LaY3Ag4O4 (I4mm)

LaY3Ag4O4 was derived from LaAgO (P4/nmm) by replacing 75% of the La by Y in an ordered pattern.

How was it computed?
VASP relaxed the cell in r2SCAN, with PBE PAW potentials (O, Y_sv, Ag, La), a 520 eV cutoff, Gaussian smearing of 0.1 eV. A copy was also relaxed with PBEsol (VASP) and the machine-learned potential SevenNet-l3i5.

Computing times, on virtual CPUs of a shared Intel Xeon server
Method | k-points | One run
r2SCAN (VASP) | 6×6×6 | 3.4 min on 6 CPUs
PBEsol (VASP) | 6×6×6 | 2.1 min on 6 CPUs
SevenNet-l3i5 | n/a | under 1 s on 1 CPU
One run is the wall time to compute the 12-atom cell from scratch, at fixed geometry with those k-points, plus any analysis of its bands, orbitals and charges, which differs between methods.

The density of states is a broadened average over interpolated bands, and can be 20% or more from the value at the Fermi level itself.

Where are the atoms?
{"space_group": "I4mm (No. 107)", "abc_angstrom": [5.506, 5.506, 15.111], "angles": [90, 90, 90], "sites": [["O", "8c", 0.2522, 0.2522, 0.2464], ["Ag", "4b", 0, 0.5, 0.4726], ["Ag", "2a", 0, 0, 0.5423], ["Ag", "2a", 0, 0, 0.0233], ["Y", "4b", 0, 0.5, 0.1757], ["La", "2a", 0, 0, 0.3334], ["Y", "2a", 0, 0, 0.8189]]}

What does the calculation predict?
Property | Method and value
Formation energy (eV/atom) | r2SCAN gives −2.206, PBEsol gives −2.068, SevenNet-l3i5 gives −1.918
Volume per atom (Å³) | r2SCAN gives 19.09, PBEsol gives 18.46, SevenNet-l3i5 gives 20.12
Bulk modulus (GPa) | SevenNet-l3i5 gives 73
Density of states within 0.4 eV of E_F (states/eV per atom) | r2SCAN gives 0.20, PBEsol gives 0.22

It has no band gap in r2SCAN. r2SCAN-L in the program VASP has no result, as it failed a test of convergence.

What is known of its stability?
At 0 K, SevenNet-l3i5 finds no imaginary vibration in a supercell of 48 atoms. Its r2SCAN energy of mixing from LaAgO and YAgO in the P4/nmm structure is +6 meV/atom.